Crystal record: Bi3N5 (Imm2)

This crystal was modelled from P3N5 (Imm2) by replacing P by Bi.

The geometry is from LDA (VASP, 520 eV cutoff) under symmetry constraints. Values from the machine-learned potential PET-OMat-S follow a separate relaxation.

Computing times, on virtual CPUs of a shared server
Method | k-points | One run
LDA (VASP) | 13×13×13 | 2.1 min on 8 CPUs
r2SCAN (VASP) | 13×13×13 | 5.6 min on 4 CPUs
PET-OMat-S | n/a | under 1 s on 1 CPU
One run is the wall time to compute the 8-atom cell from scratch, at fixed geometry with those k-points, plus any analysis of its bands, orbitals and charges, which differs between methods.

The cell's proportions changed by 34% as it relaxed. A machine-learned potential finds that this structure, once disturbed, distorts and gains at least 731 meV per atom. The density of states is a broadened average over interpolated bands, and can be 20% or more from the value at the Fermi level itself. The orbitals' densities at the program's own Fermi level add up to more than the LDA density of states. Two such values in three are over 10% too low, and some by half.

The crystal is orthorhombic (Imm2). Its primitive cell in fractional coordinates:
a, b, c = 3.461, 5.283, 7.09 Å; α, β, γ = 68.13°, 104.13°, 90°
N 0.8134 0.8075 0.6268
N 0.1866 0.4343 0.3732
N 0.1207 0.0051 0.2414
N 0.5 0.6586 0
N 0.8793 0.2465 0.7586
Bi 0.6686 0.7165 0.3373
Bi 0.3314 0.0537 0.6627
Bi 0 0.4132 0

Formation energy (eV/atom): LDA gives 1.019, PET-OMat-S gives 1.269
Volume per atom (Å³): LDA gives 14.51, PET-OMat-S gives 15.55
Bulk modulus (GPa): PET-OMat-S gives 93
Density of states at E_F (states/eV per atom): LDA gives 0.23

It has no band gap in LDA, and the states at the Fermi level are mainly N p.

At 0 K, PET-OMat-S finds it unstable, with imaginary vibration in a supercell of 32 atoms (down to 38i cm⁻¹). In LDA it is unstable against its elements.